Relaxed structures: TiMoS4

The amount of Cl in TiMoS4 was varied, by putting it in place of one S atom (next to 3 Mo) in cells of 24 and 6 atoms. In each cell the atoms and the lattice relaxed.

Cl substituting for S (next to 3 Mo) in TiMoS4 (P-6m2), 6.25% Cl, relaxed in r2SCAN+D3(BJ) (VASP):
{"group": "P3m1", "cell": {"a": 6.496, "c": 12.043}, "sites": [["Cl", "1a", 0, 0, 0.1339], ["Mo", "1c", "2/3", "1/3", 0.9985], ["Mo", "3d", 0.1694, 0.3387, 0.0003], ["S", "1a", 0, 0, 0.8763], ["S", "1c", "2/3", "1/3", 0.374], ["S", "1c", "2/3", "1/3", 0.6254], ["S", "3d", 0.0037, 0.5018, 0.872], ["S", "3d", 0.1666, 0.3332, 0.6251], ["S", "3d", 0.1668, 0.3336, 0.3739], ["S", "3d", 0.5004, 0.0009, 0.1262], ["Ti", "1a", 0, 0, 0.4996], ["Ti", "3d", 0.5001, 0.0001, 0.4999]]}

Cl substituting for S (next to 3 Mo) in TiMoS4 (P-6m2), 6.25% Cl, relaxed in PBE+D3(BJ) (VASP):
{"group": "P3m1", "cell": {"a": 6.433, "c": 11.789}, "sites": [["Cl", "1a", 0, 0, 0.1369], ["Mo", "1c", "2/3", "1/3", 0.9983], ["Mo", "3d", 0.1686, 0.3371, 0.0002], ["S", "1a", 0, 0, 0.8712], ["S", "1c", "2/3", "1/3", 0.3704], ["S", "1c", "2/3", "1/3", 0.6294], ["S", "3d", 0.0039, 0.5019, 0.8677], ["S", "3d", 0.1666, 0.3331, 0.629], ["S", "3d", 0.1669, 0.3338, 0.3705], ["S", "3d", 0.5005, 0.0009, 0.1305], ["Ti", "1a", 0, 0, 0.4998], ["Ti", "3d", 0.5001, 0.0002, 0.5001]]}

Cl substituting for S (next to 3 Mo) in TiMoS4 (P-6m2), 25% Cl, relaxed in r2SCAN+D3(BJ) (VASP):
6
Lattice="3.2433 0 0 -1.6216 2.8088 0 0 0 12.2779" pbc="T T T"
Cl 0 1.873 1.643
S 1.622 0.936 4.637
Ti 0 1.873 6.155
S 1.622 0.936 7.668
S 0 1.873 10.693
Mo 1.622 0.936 12.177

Cl substituting for S (next to 3 Mo) in TiMoS4 (P-6m2), 25% Cl, relaxed in PBE+D3(BJ) (VASP):
6
Lattice="3.2168 0 0 -1.6084 2.7858 0 0 0 12.0465" pbc="T T T"
Cl 0 1.857 1.637
S 1.608 0.929 4.523
Ti 0 1.857 6.051
S 1.608 0.929 7.576
S 0 1.857 10.436
Mo 1.608 0.929 11.939
